Relaxed structures: PtCu5

Films of PtCu5 with (10-10) faces were cut to different thicknesses. Each has the bulk's composition, and bare surfaces. Indices refer to the conventional cell of the ordered crystal (P-3m1). On the cubic axes of the simpler crystal in which Cu and Pt aren't told apart, (10-10) is of the type {211}. The in-plane lattice was held at the bulk's, and all atoms relaxed.

PtCu5 (P-3m1), relaxed in PBEsol (GPAW):
{"group": "P-3m1", "cell": {"a": 2.611, "c": 12.483}, "sites": [["Cu", "1b", 0, 0, 0.5], ["Cu", "2d", "1/3", "2/3", 0.1769], ["Cu", "2d", "1/3", "2/3", 0.6623], ["Pt", "1a", 0, 0, 0]]}

The (10-10) surface of PtCu5 (P-3m1), 9.0 Å film, relaxed in PBEsol (GPAW):
24
Lattice="2.6115 0 0 0 12.4821 0 0 0 21.2639" pbc="T T F"
Cu 0 2.097 6.676
Cu 0 8.141 6.793
Pt 1.306 12.419 7.111
Cu 1.306 6.157 7.42
Cu 0 10.304 7.937
Cu 0 4.154 8.041
Cu 1.306 2.153 8.778
Cu 1.306 8.303 8.852
Pt 0 12.455 9.466
Cu 0 6.227 9.557
Cu 1.306 4.181 10.241
Cu 1.306 10.313 10.259
Cu 0 2.169 11.005
Cu 0 8.301 11.022
Cu 1.306 6.255 11.707
Pt 1.306 0.027 11.798
Cu 0 4.179 12.412
Cu 0 10.33 12.486
Cu 1.306 8.328 13.223
Cu 1.306 2.178 13.327
Cu 0 6.325 13.844
Pt 0 0.063 14.153
Cu 1.306 4.341 14.471
Cu 1.306 10.385 14.588
